Relaxed structures: Sn6SiO8

In Sn6SiO8, every Sn atom was replaced by Mg, Ge or Pb. Each began in the structure of Sn6SiO8, and the atoms and the lattice relaxed within its symmetry.

Mg6SiO8 (P63mc), unstable to distortion according to a learned potential, relaxed in PBEsol (VASP):
{"group": "P6_3mc", "cell": {"a": 6.74, "c": 10.572}, "sites": [["Mg", "6c", 0.0377, 0.5188, 0.8513], ["Mg", "6c", 0.1918, 0.3836, 0.0757], ["O", "2b", "1/3", "2/3", 0.206], ["O", "2b", "1/3", "2/3", 0.7466], ["O", "6c", 0.0643, 0.5321, 0.5513], ["O", "6c", 0.1621, 0.3242, 0.8997], ["Si", "2b", "1/3", "2/3", 0.5961]]}

Ge6SiO8 (P63mc), unstable to distortion according to a learned potential, relaxed in PBEsol (VASP):
{"group": "P6_3mc", "cell": {"a": 6.972, "c": 11.333}, "sites": [["Ge", "6c", 0.023, 0.5115, 0.855], ["Ge", "6c", 0.1784, 0.3569, 0.0885], ["O", "2b", "1/3", "2/3", 0.1182], ["O", "2b", "1/3", "2/3", 0.7403], ["O", "6c", 0.0762, 0.5381, 0.5463], ["O", "6c", 0.1961, 0.3921, 0.9199], ["Si", "2b", "1/3", "2/3", 0.5952]]}

Pb6SiO8 (P63mc), held on the lattice of Sn6SiO8, relaxed in PBEsol (VASP):
{"group": "P6_3mc", "cell": {"a": 7.263, "c": 11.787}, "sites": [["O", "2b", "1/3", "2/3", 0.1306], ["O", "2b", "1/3", "2/3", 0.7367], ["O", "6c", 0.087, 0.5435, 0.5514], ["O", "6c", 0.1781, 0.3563, 0.9131], ["Pb", "6c", 0.0034, 0.5017, 0.3455], ["Pb", "6c", 0.1632, 0.3265, 0.0959], ["Si", "2b", "1/3", "2/3", 0.5975]]}
